Crystal record: In3BP3As (R3m)

In3BP3As was modelled from In3GaP3As (R3m; itself made from InP by substitution) by replacing Ga by B.

r2SCAN: meta-GGA DFT, gave the structure
HSE06: hybrid DFT, relaxed for itself
PBEsol: plane-wave DFT, relaxed for itself
SevenNet-0: machine-learned potential, relaxed for itself

Computing times, on virtual CPUs of a shared AMD EPYC server
Method | k-points | One run
r2SCAN | 11×11×11 | 3.7 min on 1 CPU
PBEsol | 11×11×11 | 2.3 min on 1 CPU
r2SCAN+D3(BJ)-ATM | 11×11×11 | 1.7 min on 1 CPU
HSE06 | 10×10×10 | 78 s on 16 CPUs
HSEsol | 10×10×10 | 2.9 min on 16 CPUs
SevenNet-0 | n/a | under 1 s on 1 CPU
One run is the wall time to compute the 8-atom cell from scratch, at fixed geometry with those k-points, plus any analysis of its bands, orbitals and charges, which differs between methods.

A machine-learned potential finds that this structure, once disturbed, distorts and gains at least 121 meV per atom. The formation energy's elemental references include orthorhombic P. HSE06 tends to make a metal's bands too wide and its moments too large, so a GGA is often nearer to measurement. The density of states is a broadened average over interpolated bands, and can be 20% or more from the value at the Fermi level itself.

The crystal is trigonal, R3m (No. 160, hexagonal axes), with a = 4.001 Å, c = 39.734 Å. Its sites are P 3a (0, 0, 0.1779), 3a (0, 0, 0.4474), 3a (0, 0, 0.6928); B 3a (0, 0, 0.4961); As 3a (0, 0, 0.9361); In 3a (0, 0, 0.0016), 3a (0, 0, 0.2418), 3a (0, 0, 0.7563).

Property | r2SCAN | HSE06 | PBEsol | SevenNet-0
Formation energy (eV/atom) | −0.050 | −0.006 | 0.079 | 0.085
Volume per atom (Å³) | 22.95 | 22.81 | 22.54 | 23.20
Bulk modulus (GPa) | n/a | n/a | n/a | 57
Density of states at E_F (states/eV per atom) | 0.04 | 0.03 | 0.06 | n/a
Highest phonon at Γ (cm⁻¹) | 706 | n/a | 699 | 562

It has no band gap in r2SCAN. It has none in HSE06 or HSEsol either.

At 0 K, r2SCAN finds no imaginary vibration at the zone centre, though SevenNet-0 finds it unstable, with imaginary vibration in a supercell of 32 atoms (down to 126i cm⁻¹).